Trigonal Bi2FeCoO6 from first principles

Bi2FeCoO6 was built from La2FeCoO6 (R-3) by replacing La by Bi.

How was it computed?
The geometry is from r2SCAN (VASP, 520 eV cutoff) under symmetry constraints. Single-point runs followed with the hybrid r2SCAN0 (VASP).

Computing times, on virtual CPUs of a shared AMD EPYC server
Method | k-points | One run
r2SCAN (VASP) | 5×5×5 | 2.4 min on 12 CPUs
r2SCAN+rVV10 (VASP) | 5×5×5 | 55 min on 2 CPUs
OFR2 (VASP) | 5×5×5 | 94 s on 8 CPUs
r2SCAN0 (VASP) | 3×3×3 | 41 min on 16 CPUs
One run is the wall time to compute the 10-atom cell from scratch, at fixed geometry with those k-points, plus any analysis of its bands, orbitals and charges, which differs between methods.

The r2SCAN0 k-mesh misses a band edge, which was reached by a step of 0.46 eV along the r2SCAN bands. Spin-orbit coupling is left out of the properties listed below, though the crystal holds Bi. r2SCAN0 is a global hybrid on r2SCAN. r2SCAN0 typically makes a semiconductor's gap 0.7 eV too wide. The spins were started parallel, and another order may lie lower.

Where are the atoms?
The crystal is trigonal (R-3). Its primitive cell in extended XYZ format, in Å:
10
Lattice="2.7637 1.5956 4.3717 -2.7637 1.5956 4.3717 0 -3.1912 4.3717" pbc="T T T"
O 1.669 0.518 5.541
O -1.669 -0.518 7.575
O -1.283 1.186 5.541
O 1.283 -1.186 7.575
O -0.386 -1.704 5.541
O 0.386 1.704 7.575
Fe 0 0 6.558
Co 0 0 0
Bi 0 0 3.035
Bi 0 0 10.08

What does the calculation predict?
Property | Method and value
Band gap (eV) | r2SCAN gives 0.69, r2SCAN0 gives 3.49
Formation energy (eV/atom) | r2SCAN gives −1.364
Spin moment per atom (μB) | r2SCAN gives 0.50, r2SCAN0 gives 0.50
Volume per atom (Å³) | r2SCAN gives 11.57

In r2SCAN the valence edge is mainly Co d and O p; the conduction edge is mainly Fe d. All-electron PBEsol+U in the program FLEUR disagrees on the spin moment per atom, giving 0.90 μB. PBEsol+U+SOC in the program VASP disagrees on the spin moment per atom, giving 0.70 μB. The hybrid HSE06 in the program VASP has no result, as it failed a test of convergence. PBEsol+DMFT in the program w2dynamics has no result, as its Monte Carlo chains stayed in different states.

What is known of its stability?
At 0 K, the machine-learned potential MACE-MPA-0 finds no imaginary vibration in a supercell of 80 atoms.